Hexagonal MnFe2Pd from first principles

MnFe2Pd was modelled from MnFe2Co (P-6m2; itself made from MnFe3 by substitution) by replacing Co by Pd.

Method
We optimised the atoms and lattice with plane-wave PBE in VASP, keeping the symmetry. For comparison we relaxed it with the machine-learned potential MACE-MPA-0.

Computing times, on virtual CPUs of a shared server
Method | k-points | One run
PBE (VASP) | 16×16×4 | 6.2 min on 2 CPUs
MACE-MPA-0 | n/a | under 1 s on 1 CPU
One run is the wall time to compute the 4-atom cell from scratch, at fixed geometry with those k-points, plus any analysis of its bands, orbitals and charges, which differs between methods.

The formation energy's elemental references include antiferromagnetic fcc Mn. Bulk MnFe2Pd was computed with parallel spins. At its relaxed geometry under PBE, the lower of two antiparallel starts ends within 15 meV per magnetic atom, so the true order is left open.

Structure
data_MnFe2Pd
_symmetry_space_group_name_H-M 'P-6m2'
_symmetry_Int_Tables_number 187
_cell_length_a 2.608
_cell_length_b 2.608
_cell_length_c 8.359
_cell_angle_alpha 90
_cell_angle_beta 90
_cell_angle_gamma 120
loop_
_atom_site_label
_atom_site_fract_x
_atom_site_fract_y
_atom_site_fract_z
Mn1 0.6667 0.3333 0
Fe1 0.3333 0.6667 0.235
Pd1 0.6667 0.3333 0.5

Stability
At 0 K, MACE-MPA-0 finds no imaginary vibration in a supercell of 64 atoms. In PBE it is unstable against its elements.

Properties
Property | Method and value
Formation energy (eV/atom) | MACE-MPA-0 gives 0.110
Volume per atom (Å³) | MACE-MPA-0 gives 12.49
Bulk modulus (GPa) | MACE-MPA-0 gives 129